Crystal record: Sc3In2Te6 (C2/m)

The starting structure is a calculated one from the Alexandria database (agm005603948).

Structure relaxed by r2SCAN in our DFT code. Also run on that structure: the hybrid HSE06 (our DFT code). Relaxed separately: PBEsol (our DFT code) and the machine-learned potential PET-OMat-S.

Computing times, on virtual CPUs of a shared AMD EPYC server
Method | k-points | One run
r2SCAN (our DFT code) | 6×6×4 | 62 s on 2 CPUs
r2SCAN (VASP) | 6×6×4 | not given
PBEsol (our DFT code) | 6×6×4 | 83 s on 1 CPU
r2SCAN+rVV10+SOC (our DFT code) | 6×6×4 | 57 s on 6 CPUs
TM (VASP) | 6×6×4 | not given
HSE06 (our DFT code) | 6×6×4 | 48 s on 12 CPUs
PET-OMat-S | n/a | under 1 s on 1 CPU
One run is the wall time to compute the 11-atom cell from scratch, at fixed geometry with those k-points, plus any analysis of its bands, orbitals and charges, which differs between methods.

HSE06 tends to make a metal's bands too wide and its moments too large, so a GGA is often nearer to measurement. The density of states is a broadened average over interpolated bands, and can be 20% or more from the value at the Fermi level itself.

data_Sc3In2Te6
_symmetry_space_group_name_H-M 'C2/m'
_symmetry_Int_Tables_number 12
_cell_length_a 7.273
_cell_length_b 12.598
_cell_length_c 7.956
_cell_angle_alpha 90
_cell_angle_beta 107.96
_cell_angle_gamma 90
loop_
_atom_site_label
_atom_site_fract_x
_atom_site_fract_y
_atom_site_fract_z
Sc1 0 0 0
Sc2 0 0.3307 0
In1 0 0.1658 0.5
Te1 0.7418 0 0.2163
Te2 0.2403 0.1677 0.2219

At 0 K, PBEsol finds no imaginary vibration at the zone centre.

Property | r2SCAN | HSE06 | PBEsol | PET-OMat-S
Formation energy (eV/atom) | −1.081 | n/a | −0.898 | −0.924
Volume per atom (Å³) | 31.52 | n/a | 30.07 | 32.09
Bulk modulus (GPa) | n/a | n/a | 34 | 29
Density of states within 0.4 eV of E_F (states/eV per atom) | 0.26 | 0.22 | 0.29 | n/a
Shear modulus (GPa) | n/a | n/a | 20 | 18
Debye temperature from elasticity (K) | n/a | n/a | 201 | 190
Highest phonon at Γ (cm⁻¹) | n/a | n/a | 249 | 233

It has no band gap in r2SCAN, and the states at the Fermi level are mainly Te p, In s and Sc d. It has none in HSE06 either.